Crystal record: TaNbCu3Ag3 (P4mm)

This crystal was derived from TaNbCu3Al3 (P4mm; itself made from TaNbAl6 by substitution) by replacing Al by Ag.

How was it computed?
The geometry is from r2SCAN (500 eV cutoff) under symmetry constraints. Values from the hybrid HSE06 and PBEsol follow a separate relaxation.

Computing times, on virtual CPUs of a shared Intel Xeon server
Method | k-points | One run
r2SCAN | 9×9×5 | 2.2 min on 1 CPU
PBEsol | 9×9×5 | 1.7 min on 1 CPU
HSE06 | 7×7×4 | 4.9 min on 4 CPUs
One run is the wall time to compute the 8-atom cell from scratch, at fixed geometry with those k-points, plus any analysis of its bands, orbitals and charges, which differs between methods.

The cell's proportions changed by 33% as it relaxed. HSE06 tends to make a metal's bands too wide and its moments too large, so a GGA is often nearer to measurement. The density of states is a broadened average over interpolated bands, and can be 20% or more from the value at the Fermi level itself.

Where are the atoms?
data_TaNbCu3Ag3
_symmetry_space_group_name_H-M 'P4mm'
_symmetry_Int_Tables_number 99
_cell_length_a 4.272
_cell_length_b 4.272
_cell_length_c 6.642
_cell_angle_alpha 90
_cell_angle_beta 90
_cell_angle_gamma 90
loop_
_atom_site_label
_atom_site_fract_x
_atom_site_fract_y
_atom_site_fract_z
Ag1 0 0 0.5201
Ag2 0 0.5 0.2435
Cu1 0.5 0.5 0.9675
Cu2 0 0.5 0.7584
Nb1 0 0 0.9714
Ta1 0.5 0.5 0.5372

What does the calculation predict?
Formation energy (eV/atom): r2SCAN gives 0.290, HSE06 gives 0.336, PBEsol gives 0.239
Volume per atom (Å³): r2SCAN gives 15.15, HSE06 gives 15.29, PBEsol gives 14.85
Bulk modulus (GPa): PBEsol gives 167
Density of states at E_F (states/eV per atom): r2SCAN gives 0.35, HSE06 gives 0.30, PBEsol gives 0.37

It has no band gap in r2SCAN, and the states at the Fermi level are mainly Nb d and Ta d. It has none in HSE06 either.

What is known of its stability?
At 0 K, r2SCAN finds no imaginary vibration at the zone centre, though the machine-learned potential PET-OMAD-S finds it unstable, with imaginary vibration in a supercell of 64 atoms (down to 39i cm⁻¹). In r2SCAN it is unstable against its elements.